Crystal record: Sr3ZrSn2O9 (P-3m1)

This crystal was modelled from Pb3ZrTi2O9 (P-3m1; itself made from PbTiO3 by substitution) by replacing Ti by Sn, then replacing Pb by Sr.

Method
The geometry is from PBE (our DFT code, 420 eV cutoff) under symmetry constraints. Single-point runs followed with the hybrid PBEsol0 (our DFT code) and LAK (VASP). Values from the machine-learned potential SevenNet-0 follow a separate relaxation.

Computing times, on virtual CPUs of a shared Intel Xeon (Granite Rapids) server
Method | k-points | One run
PBE (our DFT code) | 5×5×4 | 31 s on 1 CPU
LAK (VASP) | 5×5×4 | not given
PBEsol0 (our DFT code) | 3×3×2 | 85 s on 2 CPUs
SevenNet-0 | n/a | under 1 s on 1 CPU
One run is the wall time to compute the 15-atom cell from scratch, at fixed geometry with those k-points, plus any analysis of its bands, orbitals and charges, which differs between methods.

A machine-learned potential finds that this structure, once disturbed, distorts and gains at least 23 meV per atom.

Properties
Property | Method and value
Band gap (eV) | PBE gives 2.85, PBEsol0 gives 5.12, LAK gives 3.89
Formation energy (eV/atom) | PBE gives −2.534, SevenNet-0 gives −2.575
Volume per atom (Å³) | PBE gives 14.06, SevenNet-0 gives 14.21
Harmonic-mean electron mass (m_e) | PBE gives 0.326
Highest TO phonon at Γ (cm⁻¹) | PBE gives 801, SevenNet-0 gives 793

In PBE the gap is indirect; the valence edge is mainly O p; the conduction edge is mainly Sn s and O s.

Stability
At 0 K, PBE finds it unstable, with imaginary vibration at the zone centre (down to 124i cm⁻¹).

Structure
The crystal is trigonal, P-3m1 (No. 164), with a = 5.836 Å, c = 7.152 Å. Its sites are O 6i (0.1671, 0.3342, 0.332), 3e (0, 1/2, 0); Sn 2d (1/3, 2/3, 0.167); Zr 1b (0, 0, 1/2); Sr 2d (2/3, 1/3, 0.326), 1a (0, 0, 0). Zr has 6 O at 2.07 Å; Sn has 6 O at 2.05 to 2.07 Å.